Relaxed structures: LaCuO2

Biaxial strain was applied to LaCuO2 in the (0001) plane. Positive strain is tensile. Indices refer to the conventional cell of the ordered crystal (P63/mmc). The atoms and the rest of the lattice relaxed, so that the only stress is the imposed one.

LaCuO2 (P63/mmc), relaxed in r2SCAN (VASP):
{"group": "P6_3/mmc", "cell": {"a": 3.843, "c": 11.302}, "sites": [["Cu", "2c", "1/3", "2/3", 0.25], ["La", "2a", 0, 0, 0], ["O", "4f", "1/3", "2/3", 0.0904]]}

LaCuO2 (P63/mmc), relaxed in PBEsol+D3(BJ) (VASP):
{"group": "P6_3/mmc", "cell": {"a": 3.788, "c": 11.165}, "sites": [["Cu", "2c", "1/3", "2/3", 0.25], ["La", "2a", 0, 0, 0], ["O", "4f", "1/3", "2/3", 0.09]]}

LaCuO2 (P63/mmc), relaxed in TM (VASP):
{"group": "P6_3/mmc", "cell": {"a": 3.839, "c": 11.286}, "sites": [["Cu", "2c", "1/3", "2/3", 0.25], ["La", "2a", 0, 0, 0], ["O", "4f", "1/3", "2/3", 0.0895]]}

LaCuO2 (P63/mmc), relaxed in AM05 (SIESTA):
{"group": "P6_3/mmc", "cell": {"a": 3.841, "c": 11.283}, "sites": [["Cu", "2c", "1/3", "2/3", 0.25], ["La", "2a", 0, 0, 0], ["O", "4f", "1/3", "2/3", 0.0899]]}

LaCuO2 (P63/mmc), -0.5% biaxial strain in the (0001) plane, relaxed in r2SCAN (VASP):
{"group": "P6_3/mmc", "cell": {"a": 3.824, "c": 11.345}, "sites": [["Cu", "2c", "1/3", "2/3", 0.25], ["La", "2a", 0, 0, 0], ["O", "4f", "1/3", "2/3", 0.091]]}

LaCuO2 (P63/mmc), -0.5% biaxial strain in the (0001) plane, relaxed in PBEsol (Quantum ESPRESSO):
{"group": "P6_3/mmc", "cell": {"a": 3.804, "c": 11.239}, "sites": [["Cu", "2c", "1/3", "2/3", 0.25], ["La", "2a", 0, 0, 0], ["O", "4f", "1/3", "2/3", 0.0905]]}

LaCuO2 (P63/mmc), -0.5% biaxial strain in the (0001) plane, relaxed in PBEsol+D3(BJ) (VASP):
{"group": "P6_3/mmc", "cell": {"a": 3.769, "c": 11.21}, "sites": [["Cu", "2c", "1/3", "2/3", 0.25], ["La", "2a", 0, 0, 0], ["O", "4f", "1/3", "2/3", 0.0906]]}

LaCuO2 (P63/mmc), -0.5% biaxial strain in the (0001) plane, relaxed in TM (VASP):
{"group": "P6_3/mmc", "cell": {"a": 3.82, "c": 11.344}, "sites": [["Cu", "2c", "1/3", "2/3", 0.25], ["La", "2a", 0, 0, 0], ["O", "4f", "1/3", "2/3", 0.0902]]}

LaCuO2 (P63/mmc), -0.5% biaxial strain in the (0001) plane, relaxed in AM05 (SIESTA):
{"group": "P6_3/mmc", "cell": {"a": 3.822, "c": 11.325}, "sites": [["Cu", "2c", "1/3", "2/3", 0.25], ["La", "2a", 0, 0, 0], ["O", "4f", "1/3", "2/3", 0.0905]]}

LaCuO2 (P63/mmc), +0.5% biaxial strain in the (0001) plane, relaxed in r2SCAN (VASP):
{"group": "P6_3/mmc", "cell": {"a": 3.863, "c": 11.26}, "sites": [["Cu", "2c", "1/3", "2/3", 0.25], ["La", "2a", 0, 0, 0], ["O", "4f", "1/3", "2/3", 0.0899]]}

LaCuO2 (P63/mmc), +0.5% biaxial strain in the (0001) plane, relaxed in PBEsol (Quantum ESPRESSO):
{"group": "P6_3/mmc", "cell": {"a": 3.842, "c": 11.152}, "sites": [["Cu", "2c", "1/3", "2/3", 0.25], ["La", "2a", 0, 0, 0], ["O", "4f", "1/3", "2/3", 0.0894]]}

LaCuO2 (P63/mmc), +0.5% biaxial strain in the (0001) plane, relaxed in PBEsol+D3(BJ) (VASP):
{"group": "P6_3/mmc", "cell": {"a": 3.807, "c": 11.121}, "sites": [["Cu", "2c", "1/3", "2/3", 0.25], ["La", "2a", 0, 0, 0], ["O", "4f", "1/3", "2/3", 0.0894]]}

LaCuO2 (P63/mmc), +0.5% biaxial strain in the (0001) plane, relaxed in TM (VASP):
{"group": "P6_3/mmc", "cell": {"a": 3.858, "c": 11.241}, "sites": [["Cu", "2c", "1/3", "2/3", 0.25], ["La", "2a", 0, 0, 0], ["O", "4f", "1/3", "2/3", 0.0889]]}

LaCuO2 (P63/mmc), +0.5% biaxial strain in the (0001) plane, relaxed in AM05 (SIESTA):
{"group": "P6_3/mmc", "cell": {"a": 3.86, "c": 11.241}, "sites": [["Cu", "2c", "1/3", "2/3", 0.25], ["La", "2a", 0, 0, 0], ["O", "4f", "1/3", "2/3", 0.0894]]}

LaCuO2 (P63/mmc), +1% biaxial strain in the (0001) plane, relaxed in r2SCAN (VASP):
{"group": "P6_3/mmc", "cell": {"a": 3.882, "c": 11.219}, "sites": [["Cu", "2c", "1/3", "2/3", 0.25], ["La", "2a", 0, 0, 0], ["O", "4f", "1/3", "2/3", 0.0893]]}

LaCuO2 (P63/mmc), +1% biaxial strain in the (0001) plane, relaxed in PBEsol (Quantum ESPRESSO):
{"group": "P6_3/mmc", "cell": {"a": 3.861, "c": 11.109}, "sites": [["Cu", "2c", "1/3", "2/3", 0.25], ["La", "2a", 0, 0, 0], ["O", "4f", "1/3", "2/3", 0.0888]]}

LaCuO2 (P63/mmc), +1% biaxial strain in the (0001) plane, relaxed in PBEsol+D3(BJ) (VASP):
{"group": "P6_3/mmc", "cell": {"a": 3.826, "c": 11.077}, "sites": [["Cu", "2c", "1/3", "2/3", 0.25], ["La", "2a", 0, 0, 0], ["O", "4f", "1/3", "2/3", 0.0888]]}

LaCuO2 (P63/mmc), +1% biaxial strain in the (0001) plane, relaxed in TM (VASP):
{"group": "P6_3/mmc", "cell": {"a": 3.878, "c": 11.197}, "sites": [["Cu", "2c", "1/3", "2/3", 0.25], ["La", "2a", 0, 0, 0], ["O", "4f", "1/3", "2/3", 0.0883]]}

LaCuO2 (P63/mmc), +1% biaxial strain in the (0001) plane, relaxed in AM05 (SIESTA):
{"group": "P6_3/mmc", "cell": {"a": 3.879, "c": 11.198}, "sites": [["Cu", "2c", "1/3", "2/3", 0.25], ["La", "2a", 0, 0, 0], ["O", "4f", "1/3", "2/3", 0.0888]]}

LaCuO2 (P63/mmc), +1% biaxial strain in the (0001) plane, other dimensions held, relaxed in r2SCAN (VASP):
{"group": "P6_3/mmc", "cell": {"a": 3.882, "c": 11.303}, "sites": [["Cu", "2c", "1/3", "2/3", 0.25], ["La", "2a", 0, 0, 0], ["O", "4f", "1/3", "2/3", 0.09]]}

LaCuO2 (P63/mmc), +1% biaxial strain in the (0001) plane, other dimensions held, relaxed in PBEsol (Quantum ESPRESSO):
{"group": "P6_3/mmc", "cell": {"a": 3.861, "c": 11.196}, "sites": [["Cu", "2c", "1/3", "2/3", 0.25], ["La", "2a", 0, 0, 0], ["O", "4f", "1/3", "2/3", 0.0894]]}

LaCuO2 (P63/mmc), +1% biaxial strain in the (0001) plane, other dimensions held, relaxed in PBEsol+D3(BJ) (VASP):
{"group": "P6_3/mmc", "cell": {"a": 3.826, "c": 11.165}, "sites": [["Cu", "2c", "1/3", "2/3", 0.25], ["La", "2a", 0, 0, 0], ["O", "4f", "1/3", "2/3", 0.0895]]}

LaCuO2 (P63/mmc), +1% biaxial strain in the (0001) plane, other dimensions held, relaxed in AM05 (SIESTA):
{"group": "P6_3/mmc", "cell": {"a": 3.879, "c": 11.283}, "sites": [["Cu", "2c", "1/3", "2/3", 0.25], ["La", "2a", 0, 0, 0], ["O", "4f", "1/3", "2/3", 0.0894]]}
